Relaxed structures from a DFT study of interstitial Ni in Pb2ZrTiO6 (R3m)

They can include metastable forms and reference structures, such as a clean host or a free molecule. Learned potentials proposed many of the starting structures, and made any amorphous part.

A periodic cell (NiO78Pb26Ti13Zr13, charge +4), relaxed in r2SCAN:
131
Lattice="11.4679 -3.3105 4.7477 8.6009 1.6552 -9.4954 2.867 8.2762 9.4954" pbc="T T T"
O 9.974 2.494 -7.623
Ti 8.673 1.639 -6.263
O 7.22 0.802 -5.323
O 12.967 0.849 -5.277
O 10.093 0.856 -5.312
O 8.535 3.31 -5.313
Pb 11.592 3.277 -4.788
Zr 11.562 -0.005 -3.851
Zr 17.286 0.013 -3.871
Zr 8.703 4.913 -3.891
O 15.719 -0.864 -2.892
O 18.735 -0.936 -2.859
O 11.488 1.764 -2.871
O 5.697 1.851 -2.946
O 12.836 4.132 -2.872
O 7.036 4.195 -2.89
O 13.029 -0.859 -2.814
O 17.244 1.737 -2.834
O 10.142 4.053 -2.841
Pb 8.822 1.571 -2.469
Pb 14.495 1.681 -2.512
Pb 11.618 6.608 -2.458
Ti 14.391 -1.67 -1.515
Ti 5.828 3.226 -1.537
Ti 11.523 3.338 -1.502
Ti 17.246 3.339 -1.494
O 2.781 0.005 -0.553
O 4.443 2.303 -0.57
O 7.222 2.543 -0.558
O 12.961 2.512 -0.585
O 15.815 2.468 -0.552
O 11.442 4.969 -0.563
O 17.172 4.974 -0.555
O 12.954 7.385 -0.571
O 8.609 0.023 -0.542
O 14.411 -0.05 -0.528
O 10.125 2.423 -0.547
O 18.656 2.51 -0.54
O 10.086 7.475 -0.533
Pb 11.491 0.003 -0.117
Pb 5.865 0.05 -0.061
Pb 17.394 0.059 -0.148
Pb 14.509 5.096 -0.137
Pb 8.721 5.036 -0.049
Zr 14.304 1.621 0.737
Zr 2.964 1.617 0.862
Zr 8.671 1.704 0.878
Zr 11.543 6.617 0.887
O 12.76 0.792 1.759
O 2.93 3.465 1.805
O 4.381 0.72 1.93
O 7.098 0.819 1.858
O 8.627 3.434 1.874
O 20.068 3.399 1.855
O 13.029 5.614 1.851
O 7.25 5.714 1.861
O 15.707 5.715 1.862
O 18.712 5.662 1.855
O 9.98 5.776 1.884
O 11.569 8.37 1.883
O 11.562 -1.574 1.951
O 10.104 0.742 1.956
Pb 17.755 3.552 2.03
O 15.708 0.87 2.109
O 14.394 3.232 2.076
Pb 14.446 -1.609 2.295
Pb 8.65 -1.549 2.298
Pb 5.869 3.367 2.274
Pb 11.572 3.354 2.301
Pb 8.689 8.305 2.292
Pb 14.477 8.388 2.313
Ti 11.493 -0.01 3.156
Ni 15.642 2.393 3.173
Ti 8.644 4.99 3.238
Ti 14.314 5.05 3.23
Ti 5.805 0.033 3.257
Ti 20.212 5.027 3.265
O 15.71 3.975 4.148
O 18.667 4.104 4.129
O 7.257 -0.768 4.185
O 10.155 -0.831 4.219
O 13.109 -0.606 4.16
O 17.01 1.637 4.182
O 5.768 1.675 4.185
O 11.702 1.691 4.177
O 7.196 4.144 4.169
O 10.042 4.102 4.169
O 4.321 4.155 4.204
O 12.883 4.237 4.198
O 8.615 6.615 4.205
O 14.41 6.613 4.209
O 20.061 6.638 4.172
Pb 8.614 1.687 4.719
Pb 5.847 6.655 4.69
Pb 11.518 6.716 4.734
Pb 17.339 6.652 4.699
Pb 13.944 1.491 4.837
Zr 5.791 3.333 5.619
Zr 17.224 3.306 5.618
Zr 11.428 3.423 5.616
Zr 8.646 8.304 5.613
O 7.264 2.381 6.622
O 9.974 2.445 6.626
O 12.984 2.425 6.575
O 17.185 5.081 6.559
O 4.392 7.335 6.634
O 10.123 7.431 6.649
O 12.825 7.487 6.643
O 15.682 2.53 6.709
O 5.793 5.06 6.651
O 11.484 5.105 6.675
O 7.108 7.442 6.65
Pb 14.466 4.921 7.031
Pb 11.476 0.024 7.072
Pb 8.647 5.061 7.066
Ti 14.428 1.675 8.028
Ti 5.76 6.649 7.982
Ti 11.52 6.628 8.031
O 12.921 0.816 8.897
O 14.252 3.317 8.949
O 15.816 5.741 8.924
O 18.67 5.735 8.874
O 10.049 5.825 8.948
O 7.167 5.781 8.95
O 12.925 5.833 8.982
Pb 11.661 3.334 9.38
Pb 2.959 8.264 9.473
Zr 8.637 5.022 10.376
Zr 14.408 4.981 10.384
O 12.832 4.099 11.375
O 8.657 6.716 11.43

A periodic cell (NiO36Pb12Ti6Zr6), relaxed in r2SCAN:
61
Lattice="5.7339 -6.621 -4.7477 -2.867 8.2762 -4.7477 5.7339 6.621 4.7477" pbc="T T T"
O 4.302 2.457 -7.565
Ti 2.806 1.621 -6.271
O 4.333 0.796 -5.284
O 7.094 5.61 -5.28
O 4.263 5.82 -5.31
O 5.789 -1.708 -5.182
O 2.968 3.283 -5.25
O 1.376 5.74 -5.192
Pb 2.951 -1.6 -4.813
Pb 5.38 3.119 -4.799
Zr 8.574 4.934 -3.885
Zr 2.837 4.966 -3.853
Zr 5.771 -0.019 -3.834
O 2.988 6.715 -2.86
O 8.726 6.729 -2.856
O 4.263 -0.894 -2.769
O 5.679 1.762 -2.82
O 4.486 4.228 -2.804
O -1.192 4.311 -2.831
O 4.347 8.99 -2.791
O 7.349 9.092 -2.819
O 7.312 -0.679 -2.75
O 1.476 4.006 -2.735
O 7.261 4.015 -2.662
O 1.586 9.084 -2.738
Pb 5.857 -3.349 -2.487
Pb 8.555 1.678 -2.474
Pb -0.158 6.585 -2.474
Pb 5.571 6.595 -2.512
Pb 2.88 1.672 -2.366
Ti 8.648 -1.699 -1.523
Ti 0.01 3.305 -1.481
Ti 5.788 3.33 -1.499
Ti 2.883 8.241 -1.473
Ti 2.946 -1.625 -1.434
Ni 1.687 10.474 -1.432
O 9.981 2.536 -0.572
O 4.344 7.257 -0.579
O 4.305 12.441 -0.566
O 8.613 -0.084 -0.465
O 2.869 -0.001 -0.46
O 1.35 2.33 -0.546
O 7.084 2.336 -0.456
O 4.254 2.551 -0.527
O 1.52 7.389 -0.487
O 7.218 7.441 -0.515
O 5.862 4.879 -0.42
O 3.13 9.746 -0.256
Pb 0.221 0.047 -0.074
Pb 5.964 -0.007 -0.103
Pb 2.848 5.04 -0.118
Pb 5.655 10.019 -0.057
Zr 8.691 1.623 0.877
Zr 2.973 1.727 0.949
Zr 5.734 6.687 0.867
O 2.492 3.553 1.736
O 8.572 3.418 1.877
Pb 6.112 3.617 1.907
O 4.301 5.638 1.923
O 7.282 5.825 1.939
O 5.608 8.427 1.859

A periodic cell (NiO78Pb26Ti13Zr13), relaxed in r2SCAN:
131
Lattice="11.4679 -3.3105 4.7477 8.6009 1.6552 -9.4954 2.867 8.2762 9.4954" pbc="T T T"
O 10.032 2.285 -7.658
Ti 8.585 1.611 -6.302
O 9.927 0.632 -5.382
O 7.069 0.915 -5.358
O 12.85 0.879 -5.386
O 15.72 0.777 -5.299
O 8.747 3.259 -5.315
Pb 11.445 3.304 -4.785
Zr 11.402 -0.038 -3.922
Zr 17.169 0.01 -3.863
Zr 8.595 4.943 -3.877
O 13.066 -0.673 -2.878
O 5.608 1.755 -2.876
O 11.386 1.763 -2.941
O 17.102 1.792 -2.893
O 7.123 3.985 -2.876
O 15.75 -0.971 -2.832
O 18.808 -0.592 -2.849
O 12.833 4.047 -2.843
O 10.158 4.182 -2.843
Pb 14.185 1.58 -2.472
Pb 8.612 1.611 -2.438
Pb 11.442 6.592 -2.418
Ti 14.321 -1.659 -1.5
Ti 5.737 3.319 -1.498
Ti 11.453 3.338 -1.484
Ti 17.163 3.283 -1.499
O 2.928 0.01 -0.586
O 14.408 -0.006 -0.556
O 7.111 2.37 -0.568
O 12.839 2.381 -0.588
O 18.581 2.362 -0.59
O 4.258 2.541 -0.58
O 9.986 2.501 -0.6
O 15.717 2.558 -0.556
O 9.985 7.317 -0.615
O 8.604 -0.016 -0.524
O 11.523 4.947 -0.507
O 17.223 4.95 -0.536
O 12.856 7.542 -0.523
Pb 11.453 0.007 -0.055
Pb 5.847 0.068 -0.096
Pb 17.193 -0.012 -0.045
Pb 14.414 4.928 -0.048
Pb 8.648 5.055 -0.049
Zr 2.842 1.737 0.844
Zr 14.325 1.636 0.867
Zr 8.603 1.695 0.891
Zr 17.236 6.603 0.889
Zr 11.485 6.703 0.92
O 11.017 8.549 1.684
O 4.422 0.861 1.845
O 14.28 3.403 1.833
O 11.371 -1.558 1.89
O 7.127 0.739 1.898
O 12.843 0.719 1.892
O 10.151 0.839 1.861
O 15.896 0.866 1.889
O 2.832 3.397 1.932
O 8.6 3.435 1.895
O 19.966 3.39 1.862
O 15.706 5.699 1.899
O 7.257 5.781 1.907
O 9.952 5.78 1.868
O 18.764 5.809 1.915
Pb 14.652 8.605 1.884
O 12.962 5.743 1.981
Pb 8.62 -1.639 2.302
Pb 14.322 -1.637 2.296
Pb 11.471 3.34 2.33
Pb 17.198 3.266 2.299
Pb 5.625 3.351 2.305
Pb 8.613 8.258 2.254
Ti 11.439 0.027 3.238
Ti 8.542 4.951 3.228
Ni 13.066 7.156 3.228
Ti 5.754 0.028 3.26
Ti 14.353 4.931 3.252
Ti 20.063 4.962 3.254
O 15.769 3.944 4.133
O 12.843 -0.856 4.195
O 9.967 -0.752 4.159
O 17.311 1.627 4.193
O 5.778 1.659 4.205
O 11.453 1.664 4.184
O 12.934 4.047 4.194
O 4.291 4.113 4.182
O 7.15 4.175 4.198
O 10.052 4.173 4.186
O 18.631 4.168 4.206
O 8.653 6.618 4.191
O 20.194 6.603 4.216
O 14.541 6.424 4.435
Pb 11.409 -3.237 4.626
Pb 8.581 1.665 4.726
Pb 14.339 1.762 4.687
Pb 11.12 6.452 4.748
Pb 5.694 6.613 4.711
Pb 17.132 6.66 4.705
Zr 5.712 3.31 5.645
Zr 17.194 3.323 5.629
Zr 8.546 8.294 5.623
Zr 11.465 3.272 5.655
O 9.963 2.393 6.644
O 15.718 2.363 6.615
O 13.025 2.475 6.643
O 5.646 5.07 6.639
O 17.023 5.095 6.596
O 7.103 7.319 6.63
O 4.425 7.48 6.613
O 7.285 2.544 6.651
O 11.415 5.042 6.66
O 12.868 7.372 6.73
O 10.105 7.481 6.659
Pb 11.386 -0.073 7.048
Pb 14.297 5.01 7.026
Pb 8.551 4.931 7.092
Ti 14.301 1.662 8.011
Ti 5.725 6.632 7.983
Ti 11.467 6.616 8.018
O 14.39 3.319 8.932
O 9.979 5.826 8.931
O 15.666 5.897 8.898
O 12.876 0.905 8.974
O 7.104 5.734 8.955
O 12.82 5.726 8.977
O 18.507 5.709 8.971
Pb 11.499 3.287 9.465
Zr 14.327 4.973 10.369
O 12.853 4.004 11.371
O 8.567 6.731 11.358

A periodic cell (NiO78Pb26Ti13Zr13), relaxed in r2SCAN:
131
Lattice="11.4679 -3.3105 4.7477 8.6009 1.6552 -9.4954 2.867 8.2762 9.4954" pbc="T T T"
O 9.904 2.52 -7.606
Ti 8.58 1.631 -6.246
O 7.201 0.757 -5.32
O 12.928 0.79 -5.301
O 10.061 0.95 -5.279
O 8.504 3.315 -5.318
Pb 11.49 3.264 -4.776
Zr 11.45 -0.007 -3.86
Zr 17.168 0.002 -3.863
Zr 8.65 4.918 -3.894
O 12.908 -1.055 -2.921
O 18.682 -0.914 -2.88
O 5.994 1.697 -2.85
O 17.278 1.762 -2.877
O 10.069 3.974 -2.856
O 6.981 4.246 -2.904
O 15.618 -0.776 -2.849
O 11.622 1.731 -2.83
O 12.768 4.172 -2.845
Pb 8.496 1.641 -2.459
Pb 11.504 6.622 -2.452
Pb 14.296 1.667 -2.41
Ti 5.677 3.347 -1.563
Ti 14.311 -1.657 -1.507
Ti 11.469 3.306 -1.466
Ti 17.197 3.316 -1.509
O 8.463 0.022 -0.585
O 14.147 0.01 -0.618
O 4.318 2.389 -0.603
O 7.18 2.626 -0.569
O 18.666 2.558 -0.574
O 11.365 4.971 -0.563
O 12.937 7.334 -0.589
O 10.07 7.536 -0.562
O 2.773 -0.047 -0.512
O 10.092 2.407 -0.538
O 15.825 2.394 -0.519
O 12.944 2.563 -0.512
O 17.12 4.942 -0.531
Pb 17.211 -0.081 -0.122
Pb 5.756 0.066 -0.054
Pb 11.523 0.072 -0.056
Pb 8.569 4.975 -0.059
Pb 14.323 5.074 -0.062
Zr 2.865 1.623 0.877
Zr 8.594 1.681 0.861
Zr 14.397 1.656 0.917
Zr 11.435 6.634 0.871
O 15.751 0.316 1.683
O 7.193 5.665 1.811
O 12.934 5.696 1.841
O 11.508 -1.547 1.89
O 4.354 0.743 1.893
O 10.068 0.735 1.887
O 12.804 0.809 1.861
O 7.036 0.87 1.864
O 2.935 3.394 1.901
O 8.675 3.424 1.872
Pb 17.631 3.449 1.864
O 20.134 3.404 1.858
O 18.693 5.73 1.871
O 9.894 5.825 1.887
O 15.635 5.818 1.899
O 11.589 8.387 1.884
O 14.341 3.397 1.993
Pb 8.565 -1.64 2.293
Pb 14.311 -1.61 2.255
Pb 5.704 3.321 2.294
Pb 11.452 3.352 2.308
Pb 8.466 8.222 2.277
Pb 14.288 8.289 2.308
Ti 11.407 -0.012 3.217
Ni 15.62 2.768 3.242
Ti 8.562 4.959 3.227
Ti 5.718 0 3.252
Ti 14.295 5.006 3.258
Ti 20.088 5.002 3.258
O 16.989 1.671 4.138
O 18.661 4.095 4.132
O 8.443 6.636 4.144
O 14.152 6.721 4.133
O 10.05 -0.86 4.182
O 12.908 -0.76 4.187
O 7.212 -0.744 4.167
O 5.66 1.66 4.184
O 11.442 1.671 4.17
O 7.156 4.092 4.157
O 4.307 4.188 4.206
O 10.008 4.202 4.188
O 12.836 4.195 4.196
O 20.014 6.639 4.189
O 15.697 4.435 4.431
Pb 11.445 -3.281 4.726
Pb 14 1.467 4.744
Pb 8.555 1.647 4.711
Pb 5.728 6.598 4.699
Pb 11.49 6.601 4.692
Pb 17.179 6.571 4.695
Zr 5.722 3.303 5.632
Zr 11.413 3.335 5.634
Zr 17.123 3.301 5.579
Zr 8.595 8.259 5.618
O 7.193 2.359 6.643
O 9.869 2.512 6.624
O 5.798 5.062 6.61
O 4.322 7.318 6.644
O 10.056 7.284 6.606
O 7.039 7.465 6.645
O 12.758 7.455 6.635
O 12.897 2.395 6.664
O 15.646 2.532 6.715
O 17.409 5.039 6.655
O 11.513 5.058 6.655
Pb 14.32 4.927 7.026
Pb 11.429 -0.041 7.065
Pb 8.596 4.999 7.059
Ti 14.34 1.653 8.008
Ti 5.719 6.645 7.992
Ti 11.455 6.624 7.999
O 12.919 0.756 8.932
O 15.785 5.705 8.918
O 7.163 5.796 8.925
O 10.025 5.753 8.92
O 14.204 3.292 8.973
O 12.88 5.832 8.953
O 18.656 5.929 8.98
Pb 11.587 3.355 9.395
Zr 8.584 5.01 10.371
Zr 14.337 4.984 10.377
O 12.774 4.156 11.37
O 8.673 6.743 11.377

A periodic cell (NiO36Pb12Ti6Zr6), relaxed in r2SCAN:
61
Lattice="5.7339 -6.621 -4.7477 -2.867 8.2762 -4.7477 5.7339 6.621 4.7477" pbc="T T T"
O 4.191 2.46 -7.587
Ti 2.839 1.626 -6.248
O 4.083 5.958 -5.359
O 5.82 -1.663 -5.301
O 4.259 0.805 -5.269
O 2.935 3.315 -5.321
O 7.12 5.815 -5.25
Pb 5.716 2.859 -5.181
O 1.22 5.647 -5.182
Pb -0.024 3.415 -4.788
Ni 5.598 5.24 -4.304
Zr 8.462 4.925 -3.853
Zr 2.876 4.957 -3.89
Zr 5.619 -0.093 -3.848
O 7.278 -0.785 -2.91
O 5.811 1.764 -2.938
O -1.238 4.23 -2.902
O 4.561 4.235 -2.895
O 1.437 3.991 -2.827
O 2.723 6.694 -2.84
O 8.549 6.719 -2.827
O 4.239 8.945 -2.82
O 1.508 9.146 -2.824
O 7.187 9.056 -2.817
O 4.237 -0.943 -2.706
Pb 5.849 -3.446 -2.509
Pb 2.64 1.583 -2.488
Pb 8.345 1.672 -2.524
Pb 0.014 6.427 -2.533
O 7.464 3.93 -2.396
Pb 5.746 6.96 -2.378
Ti 8.553 -1.587 -1.555
Ti 2.849 -1.692 -1.489
Ti -0.09 3.268 -1.502
Ti 5.683 3.338 -1.535
Ti 2.833 8.239 -1.495
O 4.205 2.547 -0.608
O 1.382 7.447 -0.566
O 2.784 -0.033 -0.497
O 8.57 0.003 -0.541
O 6.976 2.279 -0.452
O 1.315 2.395 -0.542
O 9.915 2.62 -0.525
O 4.191 7.369 -0.494
O 7.169 7.498 -0.462
O 2.81 9.889 -0.482
O 4.173 12.452 -0.546
O 5.839 4.902 -0.444
Pb 8.384 4.918 -0.193
Pb 5.746 0.039 -0.069
Pb 2.775 4.971 -0.1
Zr 2.88 1.655 0.822
Zr 8.575 1.682 0.839
Zr 5.649 6.609 0.905
O 2.64 3.389 1.895
O 8.36 3.416 1.891
O 4.227 5.606 1.907
O 5.675 8.374 1.926
O 7.211 5.866 1.959
Pb 5.786 3.332 2.289
Pb 5.811 6.523 4.678

A periodic cell (NiO36Pb12Ti6Zr6, charge +1, atomic moments summing to 1 μB), relaxed in r2SCAN:
61
Lattice="5.7339 -6.621 -4.7477 -2.867 8.2762 -4.7477 5.7339 6.621 4.7477" pbc="T T T"
O 4.22 2.308 -7.627
Ti 2.895 1.73 -6.258
O 5.746 -1.631 -5.343
Pb 3.315 -1.437 -5.326
O 2.864 3.323 -5.304
O 1.395 5.74 -5.303
O 4.243 5.865 -5.302
O 4.239 0.825 -5.241
O 7.084 5.77 -5.232
Pb 0.103 3.356 -4.861
Pb 5.773 3.322 -4.796
Zr 5.82 0.015 -3.884
Zr 2.909 4.966 -3.888
Zr 8.623 4.964 -3.932
O 4.304 -0.938 -2.876
O 7.252 -0.937 -2.856
O 1.327 4.07 -2.891
O 4.393 4.1 -2.857
O 7.233 9.003 -2.868
O 1.522 9.11 -2.877
O 5.606 1.725 -2.819
O 7.112 3.984 -2.848
O 8.461 6.633 -2.764
O 2.705 6.703 -2.841
O 4.273 8.922 -2.85
Pb 5.704 -3.102 -2.485
Pb 3.056 1.564 -2.513
Pb 8.788 1.788 -2.502
Pb 0.216 6.686 -2.525
Pb 5.898 6.76 -2.5
Pb 2.459 11.398 -2.416
Ti 2.839 -1.678 -1.519
Ti 8.577 -1.584 -1.497
Ti 0.085 3.284 -1.533
Ti 5.73 3.316 -1.546
Ti 2.943 8.243 -1.492
O 2.943 0.016 -0.598
O 4.264 2.536 -0.55
O 1.401 7.516 -0.553
O 8.638 0.006 -0.548
O 7.088 2.447 -0.47
O 1.384 2.458 -0.523
O 10.019 2.538 -0.539
O 5.734 4.943 -0.5
O 4.24 7.379 -0.502
O 7.108 7.546 -0.535
O 2.884 9.899 -0.533
O 4.311 12.532 -0.422
Pb 2.988 4.947 -0.06
Pb 5.75 0.047 -0.05
Ni 7.108 4.099 0.711
Zr 2.8 1.624 0.819
Zr 8.626 1.676 0.858
Zr 5.78 6.637 0.879
O 2.895 3.362 1.899
O 4.228 5.716 1.903
O 7.254 5.747 1.931
O 5.615 8.377 1.913
O 8.518 3.361 1.977
O 4.304 10.695 1.951
Pb 5.74 6.566 4.656

A periodic cell (NiO78Pb26Ti13Zr13, charge +1, atomic moments summing to 1 μB), relaxed in r2SCAN:
131
Lattice="11.4679 -3.3105 4.7477 8.6009 1.6552 -9.4954 2.867 8.2762 9.4954" pbc="T T T"
O 9.968 2.416 -7.629
Ti 8.625 1.663 -6.249
O 10.045 0.835 -5.315
O 15.77 0.806 -5.317
O 7.171 0.86 -5.317
O 12.897 0.856 -5.328
O 8.629 3.325 -5.336
Pb 11.476 3.313 -4.784
Zr 11.494 -0.005 -3.884
Zr 17.231 0.016 -3.873
Zr 8.605 4.981 -3.924
O 13.002 -0.864 -2.87
O 15.698 -0.852 -2.874
O 18.751 -0.845 -2.881
O 5.717 1.744 -2.863
O 11.445 1.763 -2.875
O 17.192 1.769 -2.878
O 7.108 4.059 -2.874
O 10.095 4.098 -2.856
O 12.82 4.088 -2.88
Pb 8.707 1.715 -2.464
Pb 11.712 6.7 -2.528
Pb 14.428 1.617 -2.449
Ti 5.711 3.305 -1.568
Ti 14.37 -1.654 -1.5
Ti 11.557 3.289 -1.531
Ti 17.213 3.329 -1.509
O 2.911 0.012 -0.594
O 8.63 0.022 -0.589
O 14.378 0.009 -0.572
O 4.281 2.508 -0.597
O 10.045 2.527 -0.582
O 12.923 2.466 -0.57
O 15.778 2.5 -0.573
O 18.635 2.472 -0.59
O 11.503 4.981 -0.592
O 17.235 4.974 -0.568
Pb 9.069 5.213 -0.576
O 10.036 7.462 -0.566
O 12.92 7.491 -0.577
O 7.134 2.471 -0.525
Pb 17.228 -0.008 -0.066
Pb 11.512 -0.001 -0.042
Pb 5.78 0.05 -0.043
Pb 14.408 4.973 -0.038
Ni 7.123 4.11 0.684
Zr 2.838 1.642 0.832
Zr 8.641 1.673 0.866
Zr 14.361 1.673 0.882
Zr 11.537 6.658 0.886
O 10.013 5.722 1.831
O 11.46 -1.552 1.876
O 7.142 0.705 1.869
O 12.859 0.743 1.869
O 10.146 0.784 1.861
O 15.878 0.779 1.869
O 4.426 0.853 1.859
O 2.912 3.4 1.873
O 8.564 3.388 1.93
O 14.337 3.42 1.875
O 20.018 3.385 1.911
O 7.252 5.746 1.902
O 15.73 5.724 1.866
O 13.034 5.765 1.875
O 18.733 5.751 1.869
O 11.451 8.393 1.885
Pb 8.67 -1.555 2.285
Pb 14.341 -1.618 2.279
Pb 11.462 3.436 2.282
Pb 17.302 3.414 2.289
Pb 8.677 8.239 2.286
Pb 14.392 8.278 2.314
Pb 5.389 3.15 2.365
Ti 5.774 -0.025 3.245
Ti 11.489 0.045 3.238
Ti 8.585 4.96 3.212
Ti 14.371 4.964 3.244
Ti 20.098 5.041 3.224
O 8.645 6.651 4.131
O 10.028 -0.784 4.162
O 12.893 -0.834 4.177
O 5.747 1.635 4.207
O 17.211 1.643 4.207
O 11.483 1.672 4.166
O 10.055 4.145 4.154
O 15.782 4.134 4.184
O 4.253 4.152 4.225
O 12.914 4.167 4.169
O 18.637 4.19 4.17
O 14.38 6.637 4.163
O 20.113 6.652 4.171
O 7.201 4.208 4.267
Pb 11.466 -3.293 4.701
Pb 8.643 1.693 4.689
Pb 14.38 1.684 4.703
Pb 5.795 6.608 4.672
Pb 11.477 6.619 4.705
Pb 17.234 6.627 4.713
Zr 5.783 3.306 5.613
Zr 11.487 3.325 5.603
Zr 17.225 3.336 5.622
Zr 8.627 8.276 5.609
O 7.267 2.448 6.642
O 9.964 2.44 6.607
O 12.991 2.419 6.608
O 15.679 2.459 6.624
O 5.662 5.049 6.64
O 11.475 5.064 6.623
O 17.214 5.078 6.629
O 7.104 7.346 6.586
O 4.39 7.39 6.613
O 10.129 7.384 6.613
O 12.837 7.398 6.611
Pb 11.468 0.028 7.027
Pb 8.668 4.982 7.034
Pb 14.366 5.02 7.047
Ti 14.311 1.711 7.988
Ti 5.788 6.639 7.982
Ti 11.49 6.649 7.984
O 12.878 0.862 8.906
O 14.325 3.334 8.92
O 7.184 5.778 8.909
O 10.056 5.811 8.928
O 12.913 5.8 8.917
O 15.776 5.817 8.924
O 18.649 5.792 8.926
Pb 11.495 3.35 9.438
Zr 8.627 4.997 10.358
Zr 14.356 4.989 10.364
O 12.824 4.077 11.352
O 8.542 6.733 11.375

A periodic cell (NiO36Pb12Ti6Zr6, charge +3, atomic moments summing to 1 μB), relaxed in r2SCAN:
61
Lattice="5.7339 -6.621 -4.7477 -2.867 8.2762 -4.7477 5.7339 6.621 4.7477" pbc="T T T"
O 4.286 2.325 -7.628
Pb 3.267 4.947 -7.027
Ti 2.817 1.689 -6.297
O 4.462 0.953 -5.281
O 3.057 3.347 -5.283
O 7.255 5.8 -5.316
O 4.409 5.8 -5.215
O 1.561 5.879 -5.238
O 5.666 -1.776 -5.116
Pb 5.604 3.33 -4.858
Ni 4.347 -2.518 -4.011
Zr 8.601 5.005 -3.979
Zr 5.756 0.068 -3.904
Zr 2.796 4.938 -3.825
O 3.067 -3.23 -2.859
O 4.279 -1.001 -2.918
O 7.278 -0.881 -2.79
O 5.849 1.76 -2.794
O 4.476 4.133 -2.836
O 3.067 6.708 -2.839
O 1.517 8.938 -2.804
O 7.286 9.008 -2.78
O 7.28 4.087 -2.714
O 4.316 9.119 -2.655
Pb 8.413 1.844 -2.564
O 1.453 4.083 -2.637
Pb 5.473 6.606 -2.583
O 8.73 6.574 -2.643
Pb 2.666 1.57 -2.506
Pb -0.171 6.798 -2.509
Ti 0.01 3.323 -1.677
Ti 2.874 -1.672 -1.529
Ti 8.658 -1.568 -1.489
Ti 5.663 3.264 -1.502
Ti 2.814 8.28 -1.509
Pb 8.168 5.161 -0.709
O 3.037 -0.03 -0.592
O 4.448 12.249 -0.558
O 8.726 0.003 -0.502
O 1.446 2.336 -0.529
O 7.19 2.492 -0.507
O 5.868 4.983 -0.544
O 1.558 7.289 -0.497
O 4.38 7.447 -0.524
O 4.355 2.542 -0.448
O 7.336 7.421 -0.389
O 2.936 9.817 -0.402
Pb 5.464 9.866 -0.359
O 10.121 2.57 -0.347
Pb 5.584 -0.163 -0.141
Pb -0.001 0.286 -0.128
Pb 2.772 5.017 -0.063
Zr 8.515 1.606 0.84
Zr 2.906 1.663 0.837
Zr 5.702 6.637 0.872
O 4.268 5.587 1.862
O 4.428 10.644 1.91
O 2.785 3.309 1.995
O 7.198 5.696 2.021
O 5.789 8.301 2.025
Pb 5.704 3.528 2.167
